Relaxed structures: In2CoNiSb2

The outermost plane of Co on both faces of a (11-20) film of In2CoNiSb2 was replaced by Cu, Ag or Au. The film has 24 atoms in its cell. They relaxed, at the in-plane lattice that an earlier step gave it.

A (11-20) film of In2CoNiSb2, about 9 Å thick ({110} on the underlying cubic axes), relaxed in PBEsol:
24
Lattice="7.5303 0.0003 0 -2.5017 7.0889 0 0 0 19.5108" pbc="T T F"
In 3.761 2.715 6.385
In -1.306 6.193 6.375
Sb 6.273 0.934 6.467
Sb 1.207 4.429 6.462
Ni 1.287 7.077 6.64
Co -1.232 3.537 6.688
Sb 2.477 0.883 8.615
In 0.035 2.633 8.69
Ni 2.519 3.537 8.741
Sb 5.05 4.434 8.67
In 2.57 6.167 8.651
Co 5.029 7.084 8.691
Sb 6.3 0.89 10.841
Co 6.28 3.54 10.82
In -1.216 6.177 10.821
Ni 1.268 7.082 10.77
In 3.821 2.622 10.86
Sb 1.226 4.427 10.896
Co -2.483 7.081 12.823
Ni 2.538 3.532 12.871
Sb 2.458 0.885 13.049
Sb 5.022 4.478 13.043
In -0.055 2.649 13.135
In 2.511 6.26 13.126

A (11-20) film of In2CoNiSb2, about 9 Å thick ({110} on the underlying cubic axes), relaxed in r2SCAN:
24
Lattice="7.5303 0.0003 0 -2.5017 7.0889 0 0 0 19.5108" pbc="T T F"
In 3.751 2.718 6.35
In -1.312 6.203 6.336
Sb 6.285 0.923 6.427
Sb 1.22 4.424 6.426
Co -1.239 3.54 6.648
Ni 1.283 7.081 6.604
Sb 2.479 0.88 8.603
In 2.566 6.172 8.631
In 0.028 2.633 8.667
Ni 2.522 3.536 8.741
Sb 5.053 4.432 8.657
Co -2.497 7.079 8.696
Co -1.246 3.535 10.815
In -1.223 6.178 10.844
Ni 1.271 7.081 10.77
Sb 6.304 0.887 10.854
In 3.817 2.628 10.88
Sb 1.228 4.424 10.908
Ni 2.534 3.537 12.907
Co -2.49 7.085 12.863
Sb 2.471 0.88 13.085
Sb 5.034 4.467 13.084
In -0.061 2.659 13.175
In 2.5 6.263 13.161

A (11-20) film of In2CoNiSb2, about 9 Å thick ({110} on the underlying cubic axes), with Cu for the outermost Co, relaxed in PBEsol:
24
Lattice="7.5303 0.0003 0 -2.5017 7.0889 0 0 0 19.7589" pbc="T T F"
In 3.708 2.628 6.444
In -1.252 6.285 6.417
Sb 6.282 0.8 6.618
Cu -1.227 3.528 6.614
Sb 1.32 4.464 6.574
Ni 1.294 7.062 6.815
Sb 2.455 0.877 8.77
In 0.02 2.644 8.757
Ni 2.501 3.548 8.834
Sb 5.008 4.496 8.765
Co 7.517 0.017 8.921
In 2.547 6.187 8.854
Co 6.266 3.561 10.838
Ni 3.752 0.004 10.925
In 3.798 2.643 10.905
Sb 6.259 0.952 10.994
Sb 1.204 4.422 10.989
In -1.231 6.188 11.002
Ni 2.545 3.518 12.944
Sb 5.031 4.344 13.141
Cu -2.478 7.072 13.145
Sb 2.571 0.919 13.185
In -0.002 2.741 13.342
In 2.457 6.172 13.315

A (11-20) film of In2CoNiSb2, about 9 Å thick ({110} on the underlying cubic axes), with Cu for the outermost Co, relaxed in r2SCAN:
24
Lattice="7.5303 0.0003 0 -2.5017 7.0889 0 0 0 19.7589" pbc="T T F"
In 3.703 2.633 6.398
In -1.259 6.286 6.381
Sb 1.325 4.455 6.537
Sb 6.291 0.799 6.58
Cu -1.225 3.525 6.582
Ni 1.29 7.065 6.779
In 0.018 2.647 8.747
Sb 2.46 0.878 8.755
Ni 2.503 3.549 8.831
Sb 5.008 4.491 8.758
In 2.539 6.192 8.833
Co 7.517 0.015 8.917
Co 6.266 3.56 10.842
Ni 3.754 0.004 10.928
In 3.79 2.647 10.926
Sb 6.259 0.947 11.001
Sb 1.209 4.423 11.004
In -1.232 6.191 11.012
Ni 2.541 3.52 12.98
Sb 2.576 0.911 13.222
Sb 5.04 4.343 13.179
Cu -2.475 7.07 13.177
In -0.008 2.742 13.378
In 2.452 6.177 13.361

A (11-20) film of In2CoNiSb2, about 9 Å thick ({110} on the underlying cubic axes), with Ag for the outermost Co, relaxed in PBEsol:
24
Lattice="7.5303 0.0003 0 -2.5017 7.0889 0 0 0 19.7589" pbc="T T F"
Ag -1.242 3.534 6.332
In -1.202 6.369 6.338
In 3.644 2.559 6.403
Sb 6.289 0.696 6.635
Sb 1.423 4.491 6.559
Ni 1.306 7.054 6.832
In -0.005 2.659 8.715
Sb 2.437 0.869 8.782
Ni 2.485 3.552 8.806
Sb 4.998 4.529 8.761
Co 7.506 0.03 8.937
In 2.533 6.193 8.908
Co 6.256 3.575 10.822
In 3.784 2.649 10.851
Ni 3.736 0.007 10.953
Sb 6.249 0.984 10.998
Sb 1.186 4.413 10.977
In -1.256 6.203 11.044
Ni 2.557 3.51 12.927
Sb 5.038 4.24 13.124
Sb 2.674 0.946 13.2
In 0.049 2.824 13.421
In 2.393 6.103 13.356
Ag -2.493 7.079 13.427

A (11-20) film of In2CoNiSb2, about 9 Å thick ({110} on the underlying cubic axes), with Ag for the outermost Co, relaxed in r2SCAN:
24
Lattice="7.5303 0.0003 0 -2.5017 7.0889 0 0 0 19.7589" pbc="T T F"
In 3.633 2.553 6.343
Ag -1.25 3.54 6.27
In -1.195 6.384 6.263
Sb 1.43 4.479 6.527
Sb 6.3 0.691 6.609
Ni 1.306 7.054 6.795
In -0.009 2.668 8.699
Sb 2.442 0.867 8.762
Ni 2.488 3.548 8.798
Sb 4.997 4.525 8.758
Co 7.505 0.031 8.928
In 2.523 6.193 8.891
Co 6.254 3.576 10.831
In 3.774 2.649 10.868
Ni 3.738 0.003 10.961
Sb 6.248 0.981 11.001
Sb 1.191 4.412 10.997
In -1.26 6.213 11.06
Ni 2.557 3.51 12.964
Sb 2.681 0.935 13.231
Sb 5.049 4.236 13.15
In 2.383 6.098 13.416
In 0.056 2.839 13.496
Ag -2.5 7.085 13.489

A (11-20) film of In2CoNiSb2, about 9 Å thick ({110} on the underlying cubic axes), with Au for the outermost Co, relaxed in PBEsol:
24
Lattice="7.5303 0.0003 0 -2.5017 7.0889 0 0 0 19.7589" pbc="T T F"
In -1.204 6.344 6.302
In 3.668 2.566 6.362
Au -1.243 3.538 6.449
Sb 1.421 4.483 6.542
Sb 6.292 0.701 6.621
Ni 1.303 7.054 6.792
Sb 2.443 0.875 8.753
In 0.02 2.661 8.764
Ni 2.494 3.553 8.797
Sb 4.973 4.534 8.799
Co 7.496 0.034 8.917
In 2.509 6.193 8.885
Co 6.245 3.578 10.842
In 3.76 2.648 10.874
Ni 3.745 0.008 10.962
Sb 6.224 0.989 10.96
Sb 1.192 4.419 11.006
In -1.231 6.205 10.995
Ni 2.554 3.51 12.967
Sb 5.041 4.245 13.138
Sb 2.672 0.939 13.217
Au -2.494 7.082 13.31
In 2.417 6.111 13.397
In 0.047 2.799 13.456

A (11-20) film of In2CoNiSb2, about 9 Å thick ({110} on the underlying cubic axes), with Au for the outermost Co, relaxed in r2SCAN:
24
Lattice="7.5303 0.0003 0 -2.5017 7.0889 0 0 0 19.7589" pbc="T T F"
In -1.198 6.35 6.222
In 3.665 2.561 6.293
Au -1.252 3.545 6.409
Sb 1.43 4.47 6.513
Sb 6.304 0.696 6.595
Ni 1.302 7.055 6.75
Sb 2.446 0.874 8.731
In 0.016 2.672 8.752
Ni 2.497 3.549 8.789
Sb 4.971 4.533 8.8
Co 7.492 0.036 8.908
In 2.497 6.194 8.867
In 3.748 2.649 10.892
Co 6.242 3.581 10.851
Ni 3.748 0.005 10.97
Sb 6.222 0.989 10.959
Sb 1.195 4.418 11.028
In -1.235 6.216 11.007
Ni 2.553 3.51 13.009
Sb 2.681 0.925 13.246
Sb 5.054 4.241 13.164
Au -0.001 0 13.35
In 0.053 2.806 13.537
In 2.414 6.105 13.466
